Relaxed structures: Pt3Ag

In Pt3Ag, a fraction x of the Ag atoms was replaced by Li. Every composition used one cell of 12 atoms with 3 of these sites, and the atoms and the lattice relaxed.

Pt3Ag (R-3m), relaxed in r2SCAN (VASP):
{"group": "R-3m", "cell": {"a": 5.612, "c": 6.887}, "sites": [["Ag", "3a", 0, 0, 0], ["Pt", "9e", 0, 0.5, 0]]}

Pt3Ag (R-3m), relaxed in PBEsol (VASP):
{"group": "R-3m", "cell": {"a": 5.564, "c": 6.831}, "sites": [["Ag", "3a", 0, 0, 0], ["Pt", "9e", 0, 0.5, 0]]}

Pt3Ag (R-3m), relaxed in vdW-DF3-opt1 (Quantum ESPRESSO):
{"group": "R-3m", "cell": {"a": 5.59, "c": 6.863}, "sites": [["Ag", "3a", 0, 0, 0], ["Pt", "9e", 0, 0.5, 0]]}

Pt9LiAg2 (P-3m1), relaxed in PBEsol (VASP):
{"group": "P-3m1", "cell": {"a": 5.517, "c": 6.778}, "sites": [["Ag", "2d", "1/3", "2/3", 0.664], ["Li", "1a", 0, 0, 0], ["Pt", "3e", 0, 0.5, 0], ["Pt", "6i", 0.1648, 0.3295, 0.3279]]}

Pt9LiAg2 (P-3m1), relaxed in vdW-DF3-opt1 (Quantum ESPRESSO):
{"group": "P-3m1", "cell": {"a": 5.544, "c": 6.81}, "sites": [["Ag", "2d", "1/3", "2/3", 0.6638], ["Li", "1a", 0, 0, 0], ["Pt", "3e", 0, 0.5, 0], ["Pt", "6i", 0.1647, 0.3294, 0.3277]]}

Pt9Li2Ag (P-3m1), relaxed in PBEsol (VASP):
{"group": "P-3m1", "cell": {"a": 5.465, "c": 6.715}, "sites": [["Ag", "1b", 0, 0, 0.5], ["Li", "2d", "1/3", "2/3", 0.1692], ["Pt", "3f", 0, 0.5, 0.5], ["Pt", "6i", 0.1685, 0.3369, 0.8381]]}

Pt9Li2Ag (P-3m1), relaxed in vdW-DF3-opt1 (Quantum ESPRESSO):
{"group": "P-3m1", "cell": {"a": 5.491, "c": 6.747}, "sites": [["Ag", "1b", 0, 0, 0.5], ["Li", "2d", "1/3", "2/3", 0.1694], ["Pt", "3f", 0, 0.5, 0.5], ["Pt", "6i", 0.1685, 0.337, 0.8382]]}

Pt3Li (R-3m), relaxed in r2SCAN (VASP):
{"group": "R-3m", "cell": {"a": 5.442, "c": 6.679}, "sites": [["Li", "3a", 0, 0, 0], ["Pt", "9e", 0, 0.5, 0]]}

Pt3Li (R-3m), relaxed in PBEsol (VASP):
{"group": "R-3m", "cell": {"a": 5.408, "c": 6.635}, "sites": [["Li", "3a", 0, 0, 0], ["Pt", "9e", 0, 0.5, 0]]}

Pt3Li (R-3m), relaxed in vdW-DF3-opt1 (Quantum ESPRESSO):
{"group": "R-3m", "cell": {"a": 5.434, "c": 6.668}, "sites": [["Li", "3a", 0, 0, 0], ["Pt", "9e", 0, 0.5, 0]]}
